Relaxed structures: Si6C5Ge

In Si6C5Ge, every Si atom was replaced by Sn or Pb. Each began in the structure of Si6C5Ge, and the atoms and the lattice relaxed within its symmetry.

Pb6C5Ge (P3m1), unstable to distortion according to a learned potential, relaxed in rev-vdW-DF2 (VASP):
{"group": "P3m1", "cell": {"a": 3.844, "c": 19.663}, "sites": [["C", "1a", 0, 0, 0.0113], ["C", "1a", 0, 0, 0.4793], ["C", "1b", "1/3", "2/3", 0.1669], ["C", "1c", "2/3", "1/3", 0.3225], ["C", "1c", "2/3", "1/3", 0.8551], ["Ge", "1b", "1/3", "2/3", 0.6734], ["Pb", "1a", 0, 0, 0.1295], ["Pb", "1a", 0, 0, 0.5955], ["Pb", "1b", "1/3", "2/3", 0.2845], ["Pb", "1b", "1/3", "2/3", 0.818], ["Pb", "1c", "2/3", "1/3", 0.4398], ["Pb", "1c", "2/3", "1/3", 0.9743]]}
